Computed properties of HfTi2O6 (C222)

HfTi2O6 was built from GeSi2O6 (C222; itself made from SiO2 by substitution) by replacing Si by Ti, then replacing Ge by Hf.

How was it computed?
Structure relaxed by PBE in the program VASP. Also run on that structure: the hybrid PBE0 (VASP) and r2SCAN (VASP). Relaxed separately: the machine-learned potential SevenNet-l3i5.

Where are the atoms?
The crystal is orthorhombic (C222). Its primitive cell in fractional coordinates:
a, b, c = 5.932, 5.932, 6.477 Å; α, β, γ = 90°, 90°, 121.32°
O 0.7999 0.578 0.6745
O 0.2181 0.7819 0
O 0.578 0.7999 0.3255
O 0.2001 0.422 0.6745
O 0.7819 0.2181 0
O 0.422 0.2001 0.3255
Ti 0 0.5 0.8374
Ti 0.5 0 0.1626
Hf 0.5 0.5 0.5

Hf has 4 O at 1.95 Å; Ti has 4 O at 1.82 Å.

What does the calculation predict?
Property | Method and value
Band gap (eV) | PBE gives 3.68, PBE0 gives 6.07, r2SCAN gives 4.11
Formation energy (eV/atom) | PBE gives −3.125, SevenNet-l3i5 gives −3.099
Volume per atom (Å³) | PBE gives 21.64, SevenNet-l3i5 gives 21.73
Harmonic-mean electron mass (m_e) | PBE gives 1.287, r2SCAN gives 1.323
Mean electronic permittivity | PBE gives 3.24
Highest TO phonon at Γ (cm⁻¹) | PBE gives 955, SevenNet-l3i5 gives 960

In PBE the gap is indirect; the valence edge is mainly O p; the conduction edge is mainly Ti d.

What is known of its stability?
At 0 K, PBE finds a vibration that is very soft or unstable.

Computing times, on virtual CPUs of a shared server
Method | k-points | One run
PBE (VASP) | 5×5×4 | 3 min on 1 CPU
r2SCAN (VASP) | 5×5×4 | 8.4 min on 1 CPU
PBE0 (VASP) | 3×3×2 | 9.6 min on 2 CPUs
SevenNet-l3i5 | n/a | under 1 s on 1 CPU
One run is the wall time to compute the 9-atom cell from scratch, at fixed geometry with those k-points, plus any analysis of its bands, orbitals and charges, which differs between methods.